Computed properties of CrFeCo2 (C2/m)

This crystal was built from CrCo (Pmma) by replacing 50% of the Cr by Fe in an ordered pattern.

We optimised the atoms and lattice with plane-wave PBEsol in GPAW, keeping the symmetry. For comparison we relaxed it with the machine-learned potential PET-OMat-S.

Computing times, on virtual CPUs of a shared Intel Xeon server
Method | k-points | One run
PBEsol (GPAW) | 9×9×9 | 3.2 min on 8 CPUs
r2SCAN (VASP) | 9×9×9 | not given
PET-OMat-S | n/a | under 1 s on 1 CPU
One run is the wall time to compute the 8-atom cell from scratch, at fixed geometry with those k-points, plus any analysis of its bands, orbitals and charges, which differs between methods.

The properties listed below are for a state with no moment on Co, Cr or Fe. The density of states is a broadened average over interpolated bands, and can be 20% or more from the value at the Fermi level itself.

The crystal is monoclinic (C2/m). Its primitive cell in extended XYZ format, in Å:
8
Lattice="-3.9182 2.4301 -0.0089 3.9182 2.4301 0.0089 -0.0094 2.4301 -4.2827" pbc="T T T"
Fe -0.998 4.86 -3.569
Fe -2.929 2.43 -0.722
Cr 2.968 4.86 -3.575
Cr 0.94 2.43 -0.699
Co 2.936 3.638 -1.426
Co -0.982 3.652 -1.435
Co 0.972 3.652 -2.848
Co -2.946 3.638 -2.857

Method | Formation energy (eV/atom) | Volume per atom (Å³) | Bulk modulus (GPa) | Density of states within 0.4 eV of E_F (states/eV per atom)
PBEsol | n/a | 10.19 | n/a | 1.27
PET-OMat-S | 0.035 | 10.94 | 61 | n/a

It has no band gap in PBEsol, and the states at the Fermi level are mainly Co d, Fe d and Cr d. The force field MEAM disagrees on the bulk modulus, giving 204 GPa.

At 0 K, PET-OMat-S finds no imaginary vibration in a supercell of 64 atoms. Its PBEsol energy of mixing from CrCo and FeCo in the Pmma structure is −48 meV/atom.